Relaxed structures: Hf2PdNi3Al2

Films of Hf2PdNi3Al2 with (11-20) faces were cut to different thicknesses. Each has the bulk's composition, and bare surfaces. The in-plane lattice was held at the bulk's, and all atoms relaxed.

The (11-20) surface of Hf2PdNi3Al2 (P3m1), 4.1 Å film, relaxed in r2SCAN:
16
Lattice="8.1785 0 0 0 7.101 0 0 0 15.0473" pbc="T T F"
Pd 6.766 1.166 6.333
Al 6.012 5.815 6.492
Al 1.945 5.956 6.451
Ni 1.311 1.276 6.563
Ni 5.312 3.491 6.617
Ni 2.648 3.55 6.565
Hf 3.941 1.195 6.749
Hf 8.143 3.589 6.776
Hf 8.143 0.039 8.272
Hf 3.941 4.745 8.298
Ni 5.312 7.042 8.431
Ni 2.648 0 8.483
Ni 1.311 4.826 8.484
Al 6.012 2.264 8.555
Al 1.945 2.406 8.596
Pd 6.766 4.716 8.714

The (11-20) surface of Hf2PdNi3Al2 (P3m1), 4.1 Å film, relaxed in PBEsol:
16
Lattice="8.0991 0 0 0 7.0922 0 0 0 15.0473" pbc="T T F"
Pd 6.697 1.175 6.353
Al 1.932 5.945 6.441
Al 5.947 5.817 6.473
Ni 1.294 1.275 6.569
Ni 2.628 3.538 6.568
Ni 5.26 3.485 6.614
Hf 3.907 1.195 6.74
Hf 8.06 3.576 6.768
Hf 8.06 0.029 8.279
Hf 3.907 4.741 8.307
Ni 5.26 7.031 8.434
Ni 1.294 4.821 8.478
Ni 2.628 7.084 8.479
Al 5.947 2.27 8.574
Al 1.932 2.399 8.606
Pd 6.697 4.721 8.694

The (11-20) surface of Hf2PdNi3Al2 (P3m1), 4.1 Å film, relaxed in r2SCAN+rVV10:
16
Lattice="8.1492 0 0 0 7.0834 0 0 0 15.0473" pbc="T T F"
Pd 6.742 1.164 6.337
Al 1.937 5.942 6.445
Al 5.988 5.799 6.481
Ni 1.305 1.275 6.566
Ni 2.64 3.542 6.566
Ni 5.295 3.479 6.621
Hf 3.927 1.192 6.745
Hf 8.113 3.58 6.772
Hf 8.113 0.038 8.275
Hf 3.927 4.734 8.302
Ni 5.295 7.021 8.426
Ni 2.64 0 8.481
Ni 1.305 4.816 8.481
Al 5.988 2.257 8.566
Al 1.937 2.401 8.602
Pd 6.742 4.705 8.71

The (11-20) surface of Hf2PdNi3Al2 (P3m1), 6.1 Å film, relaxed in r2SCAN:
24
Lattice="8.1785 0 0 0 7.101 0 0 0 17.0947" pbc="T T F"
Al 5.828 5.877 6.424
Pd 6.79 1.142 6.484
Al 2.02 5.933 6.47
Ni 1.316 1.211 6.608
Ni 5.303 3.528 6.596
Hf 0.014 3.567 6.604
Ni 2.664 3.561 6.602
Hf 3.94 1.221 6.7
Hf 0.007 0.036 8.547
Al 6.024 2.336 8.547
Al 1.935 2.391 8.547
Hf 3.955 4.669 8.547
Ni 1.291 4.776 8.547
Pd 6.776 4.778 8.547
Ni 2.655 7.08 8.547
Ni 5.302 7.067 8.547
Hf 3.94 1.221 10.395
Ni 1.316 1.211 10.486
Ni 5.303 3.528 10.498
Hf 0.014 3.567 10.491
Ni 2.664 3.561 10.492
Pd 6.79 1.142 10.611
Al 2.02 5.933 10.624
Al 5.828 5.877 10.67

The (11-20) surface of Hf2PdNi3Al2 (P3m1), 6.1 Å film, relaxed in PBEsol:
24
Lattice="8.0991 0 0 0 7.0922 0 0 0 17.0947" pbc="T T F"
Al 5.784 5.872 6.415
Pd 6.725 1.147 6.484
Al 1.994 5.925 6.466
Ni 1.298 1.213 6.61
Ni 5.253 3.518 6.6
Hf 0.001 3.564 6.602
Ni 2.644 3.551 6.606
Hf 3.908 1.219 6.698
Hf 8.095 0.027 8.547
Al 5.973 2.331 8.547
Al 1.913 2.389 8.547
Hf 3.916 4.676 8.547
Ni 1.275 4.768 8.547
Pd 6.704 4.768 8.547
Ni 2.632 7.072 8.547
Ni 5.255 7.058 8.547
Hf 3.908 1.219 10.397
Ni 1.298 1.213 10.485
Ni 5.253 3.518 10.494
Hf 0.001 3.564 10.493
Ni 2.644 3.551 10.489
Pd 6.725 1.147 10.61
Al 1.994 5.925 10.629
Al 5.784 5.872 10.68

The (11-20) surface of Hf2PdNi3Al2 (P3m1), 6.1 Å film, relaxed in r2SCAN+rVV10:
24
Lattice="8.1492 0 0 0 7.0834 0 0 0 17.0947" pbc="T T F"
Al 5.806 5.86 6.416
Pd 6.768 1.137 6.486
Al 2.011 5.919 6.467
Ni 1.31 1.21 6.61
Ni 5.284 3.516 6.598
Hf 0.009 3.562 6.601
Ni 2.658 3.552 6.604
Hf 3.928 1.217 6.699
Hf 0.004 0.035 8.547
Al 6.004 2.329 8.547
Al 1.927 2.387 8.547
Hf 3.942 4.661 8.547
Ni 1.287 4.765 8.547
Pd 6.75 4.766 8.547
Ni 5.286 7.047 8.547
Ni 2.646 7.062 8.547
Hf 3.928 1.217 10.395
Ni 1.31 1.21 10.484
Ni 5.284 3.516 10.496
Hf 0.009 3.562 10.494
Ni 2.658 3.552 10.491
Pd 6.768 1.137 10.609
Al 2.011 5.919 10.628
Al 5.806 5.86 10.679

The (11-20) surface of Hf2PdNi3Al2 (P3m1), 8.2 Å film, relaxed in r2SCAN:
32
Lattice="8.1785 0 0 0 7.101 0 0 0 19.142" pbc="T T F"
Pd 6.791 1.151 6.425
Al 5.901 5.87 6.434
Al 1.999 5.925 6.504
Ni 1.313 1.218 6.6
Ni 5.238 3.549 6.589
Hf 0.018 3.58 6.621
Ni 2.683 3.557 6.613
Hf 3.939 1.183 6.69
Hf 8.167 0.029 8.453
Al 5.963 2.351 8.504
Hf 3.961 4.712 8.53
Ni 5.315 7.087 8.533
Ni 2.65 -0.001 8.569
Al 1.958 2.378 8.572
Ni 1.301 4.744 8.559
Pd 6.778 4.741 8.574
Ni 1.301 1.193 10.583
Hf 3.961 1.161 10.612
Pd 6.778 1.19 10.568
Ni 2.65 3.55 10.573
Ni 5.315 3.537 10.609
Al 1.958 5.929 10.57
Al 5.963 5.902 10.638
Hf 8.167 3.579 10.689
Hf 0.018 0.03 12.521
Ni 2.683 0.006 12.529
Hf 3.939 4.734 12.452
Ni 1.313 4.769 12.542
Al 1.999 2.375 12.638
Ni 5.238 7.099 12.553
Al 5.901 2.319 12.708
Pd 6.791 4.701 12.717

The (11-20) surface of Hf2PdNi3Al2 (P3m1), 8.2 Å film, relaxed in PBEsol:
32
Lattice="8.0991 0 0 0 7.0922 0 0 0 19.142" pbc="T T F"
Pd 6.721 1.153 6.429
Al 5.841 5.866 6.434
Al 1.981 5.919 6.501
Ni 1.298 1.219 6.603
Ni 2.656 3.549 6.618
Ni 5.202 3.537 6.593
Hf 0.005 3.566 6.618
Hf 3.906 1.193 6.687
Hf 8.082 0.027 8.456
Al 5.916 2.346 8.51
Hf 3.922 4.706 8.53
Ni 5.261 7.077 8.538
Ni 2.63 0 8.568
Al 1.935 2.375 8.578
Ni 1.285 4.738 8.557
Pd 6.712 4.736 8.572
Ni 1.285 1.192 10.585
Hf 3.922 1.16 10.612
Pd 6.712 1.19 10.57
Ni 2.63 3.546 10.574
Ni 5.261 3.531 10.604
Al 1.935 5.921 10.564
Al 5.916 5.893 10.632
Hf 8.082 3.573 10.686
Hf 0.005 0.019 12.524
Ni 2.656 0.003 12.524
Hf 3.906 4.739 12.455
Ni 1.298 4.765 12.539
Ni 5.202 7.083 12.549
Al 1.981 2.373 12.641
Al 5.841 2.32 12.708
Pd 6.721 4.7 12.713

The (11-20) surface of Hf2PdNi3Al2 (P3m1), 8.2 Å film, relaxed in r2SCAN+rVV10:
32
Lattice="8.1492 0 0 0 7.0834 0 0 0 19.142" pbc="T T F"
Pd 6.768 1.146 6.431
Al 5.876 5.854 6.43
Al 1.993 5.912 6.502
Ni 1.307 1.216 6.605
Ni 2.676 3.549 6.618
Ni 5.223 3.537 6.594
Hf 0.014 3.571 6.62
Hf 3.926 1.182 6.691
Hf 8.136 0.029 8.459
Al 5.944 2.345 8.508
Hf 3.946 4.7 8.537
Ni 5.296 7.068 8.534
Al 1.95 2.373 8.575
Ni 1.296 4.734 8.559
Pd 6.753 4.731 8.574
Ni 2.641 7.082 8.57
Ni 1.296 1.192 10.583
Hf 3.946 1.159 10.605
Pd 6.753 1.189 10.569
Ni 2.641 3.541 10.572
Ni 5.296 3.526 10.608
Al 1.95 5.915 10.567
Al 5.944 5.887 10.634
Hf 8.136 3.57 10.683
Hf 0.014 0.029 12.522
Ni 2.676 0.007 12.524
Hf 3.926 4.724 12.451
Ni 1.307 4.757 12.537
Ni 5.223 7.079 12.548
Al 1.993 2.37 12.64
Al 5.876 2.312 12.712
Pd 6.768 4.688 12.711

The (11-20) surface of Hf2PdNi3Al2 (P3m1), 10.2 Å film, relaxed in r2SCAN:
40
Lattice="8.1785 0 0 0 7.101 0 0 0 21.1894" pbc="T T F"
Pd 6.783 1.142 6.446
Al 5.87 5.869 6.426
Al 2.006 5.927 6.499
Ni 1.315 1.21 6.615
Ni 5.245 3.541 6.59
Hf 0.022 3.554 6.63
Ni 2.677 3.562 6.618
Hf 3.931 1.197 6.695
Hf 0.001 0.031 8.478
Al 5.969 2.351 8.523
Hf 3.954 4.701 8.529
Pd 6.774 4.755 8.54
Ni 5.31 7.086 8.525
Al 1.965 2.377 8.592
Ni 1.306 4.754 8.559
Ni 2.656 7.094 8.573
Ni 1.322 1.175 10.595
Hf 3.959 1.224 10.595
Pd 6.779 1.178 10.595
Hf 0 3.543 10.595
Ni 2.644 3.567 10.595
Ni 5.323 3.551 10.595
Al 1.983 5.925 10.595
Al 5.908 5.923 10.595
Al 1.965 2.377 12.598
Ni 1.306 4.754 12.63
Pd 6.774 4.755 12.649
Ni 2.656 7.094 12.616
Hf 0.001 0.031 12.711
Al 5.969 2.351 12.667
Hf 3.954 4.701 12.661
Ni 5.31 7.086 12.664
Hf 3.931 1.197 14.494
Ni 1.315 1.21 14.574
Ni 5.245 3.541 14.6
Hf 0.022 3.554 14.56
Ni 2.677 3.562 14.571
Pd 6.783 1.142 14.744
Al 2.006 5.927 14.69
Al 5.87 5.869 14.763

The (11-20) surface of Hf2PdNi3Al2 (P3m1), 10.2 Å film, relaxed in PBEsol:
40
Lattice="8.0991 0 0 0 7.0922 0 0 0 21.1894" pbc="T T F"
Pd 6.714 1.146 6.45
Al 5.806 5.867 6.419
Al 1.99 5.92 6.494
Ni 1.298 1.213 6.619
Hf 0.008 3.545 6.626
Ni 5.207 3.529 6.594
Ni 2.651 3.553 6.625
Hf 3.899 1.202 6.689
Hf 8.094 0.025 8.479
Al 5.921 2.346 8.531
Hf 3.915 4.699 8.53
Pd 6.706 4.749 8.538
Ni 5.26 7.077 8.529
Al 1.942 2.374 8.597
Ni 1.29 4.749 8.558
Ni 2.637 7.086 8.574
Ni 1.305 1.172 10.595
Hf 3.922 1.216 10.595
Pd 6.718 1.175 10.595
Ni 5.272 3.546 10.595
Hf 8.092 3.547 10.595
Ni 2.628 3.563 10.595
Al 1.959 5.917 10.595
Al 5.86 5.914 10.595
Al 1.942 2.374 12.592
Ni 1.29 4.749 12.631
Ni 2.637 7.086 12.616
Hf 8.094 0.025 12.71
Al 5.921 2.346 12.659
Hf 3.915 4.699 12.66
Pd 6.706 4.749 12.651
Ni 5.26 7.077 12.66
Hf 3.899 1.202 14.501
Ni 1.298 1.213 14.571
Hf 0.008 3.545 14.563
Ni 5.207 3.529 14.595
Ni 2.651 3.553 14.564
Pd 6.714 1.146 14.74
Al 1.99 5.92 14.695
Al 5.806 5.867 14.77

The (11-20) surface of Hf2PdNi3Al2 (P3m1), 10.2 Å film, relaxed in r2SCAN+rVV10:
40
Lattice="8.1492 0 0 0 7.0834 0 0 0 21.1894" pbc="T T F"
Al 5.845 5.853 6.422
Pd 6.761 1.138 6.453
Al 1.999 5.913 6.499
Ni 1.309 1.209 6.621
Hf 0.017 3.547 6.629
Ni 5.23 3.528 6.595
Ni 2.67 3.554 6.624
Hf 3.919 1.195 6.696
Hf -0.001 0.029 8.486
Al 5.949 2.345 8.528
Hf 3.94 4.69 8.536
Pd 6.749 4.744 8.543
Ni 5.292 7.068 8.528
Al 1.957 2.372 8.595
Ni 1.3 4.744 8.561
Ni 2.648 7.077 8.576
Ni 1.316 1.172 10.595
Hf 3.946 1.218 10.595
Pd 6.756 1.175 10.595
Ni 5.304 3.543 10.595
Hf 8.147 3.538 10.595
Ni 2.637 3.558 10.595
Al 1.975 5.91 10.595
Al 5.886 5.909 10.595
Al 1.957 2.372 12.594
Ni 1.3 4.744 12.628
Pd 6.749 4.744 12.646
Ni 2.648 7.077 12.613
Hf -0.001 0.029 12.703
Al 5.949 2.345 12.661
Hf 3.94 4.69 12.654
Ni 5.292 7.068 12.661
Hf 3.919 1.195 14.494
Ni 1.309 1.209 14.569
Hf 0.017 3.547 14.56
Ni 5.23 3.528 14.595
Ni 2.67 3.554 14.566
Pd 6.761 1.138 14.736
Al 1.999 5.913 14.69
Al 5.845 5.853 14.767
